Relaxed structures: NbN

Films of NbN with (11-20) faces were cut to different thicknesses. Each has the bulk's composition, and bare surfaces. The in-plane lattice was held at the bulk's, and all atoms relaxed.

The (11-20) surface of NbN (P63/mmc), 8.9 Å film, relaxed in PBE:
24
Lattice="5.1669 0 0 0 5.5696 0 0 0 20.455" pbc="T T F"
N 2.583 0 6.517
N 2.583 2.785 6.517
Nb 4.05 1.392 6.614
Nb 1.117 4.177 6.614
Nb 1.642 1.392 7.948
Nb 3.525 4.177 7.948
N 0 0 7.97
N 0 2.785 7.97
N 2.583 0 9.497
Nb 4.268 1.392 9.484
N 2.583 2.785 9.497
Nb 0.899 4.177 9.484
N 0 0 10.958
Nb 1.684 1.392 10.97
N 0 2.785 10.958
Nb 3.482 4.177 10.97
N 2.583 0 12.485
Nb 4.225 1.392 12.507
N 2.583 2.785 12.485
Nb 0.941 4.177 12.507
Nb 1.467 1.392 13.841
Nb 3.7 4.177 13.841
N 0 0 13.938
N 0 2.785 13.938
